Hexagonal MgAuSb from first principles

This crystal was modelled from CaAuP (P63/mmc) by replacing Ca by Mg, then replacing P by Sb.

Method
We optimised the atoms and lattice with plane-wave r2SCAN in VASP, keeping the symmetry. For comparison we relaxed it with PBEsol (VASP) and the machine-learned potential PET-OMat-S.

Computing times, on virtual CPUs of a shared Intel Xeon server
Method | k-points | One run
r2SCAN (VASP) | 11×11×5 | not given
r2SCAN (GPAW) | 11×11×5 | 2.1 min on 8 CPUs
PBEsol (VASP) | 11×11×5 | not given
v2-sregTM (VASP) | 11×11×5 | not given
revTPSS (VASP) | 11×11×5 | not given
sX-LDA (VASP) | 10×10×4 | not given
HSE06 (VASP) | 10×10×4 | not given
PET-OMat-S | n/a | under 1 s on 1 CPU
One run is the wall time to compute the 6-atom cell from scratch, at fixed geometry with those k-points, plus any analysis of its bands, orbitals and charges, which differs between methods. sX-LDA (VASP) takes its exact exchange from every second k-point along each axis. HSE06 (VASP) takes its exact exchange from every second k-point along each axis.

A machine-learned potential finds that this structure, once disturbed, distorts and gains at least 158 meV per atom. The density of states is a broadened average over interpolated bands, and can be 20% or more from the value at the Fermi level itself.

Structure
The crystal is hexagonal (P63/mmc). Its primitive cell in JSON:
{"lattice_angstrom": [[4.5854, 0.0, 0.0], [-2.2927, 3.971, 0.0], [0.0, 0.0, 7.6007]], "species": ["Sb", "Sb", "Mg", "Mg", "Au", "Au"], "fractional": [[0.3333, 0.6667, 0.75], [0.6667, 0.3333, 0.25], [0.0, 0.0, 0.0], [0.0, 0.0, 0.5], [0.3333, 0.6667, 0.25], [0.6667, 0.3333, 0.75]]}

Stability
At 0 K, PET-OMat-S finds it unstable, with imaginary vibration at the zone centre (down to 84i cm⁻¹).

Properties
Method | Formation energy (eV/atom) | Volume per atom (Å³) | Density of states at E_F (states/eV per atom)
r2SCAN | −0.162 | 23.07 | 0.20
PBEsol | −0.155 | 22.46 | 0.32
PET-OMat-S | −0.142 | 23.69 | n/a

It has no band gap in r2SCAN. It has none in sX-LDA or HSE06 either. Local-orbital LDA in the program SIESTA has no result, as it relaxes the crystal to another structure.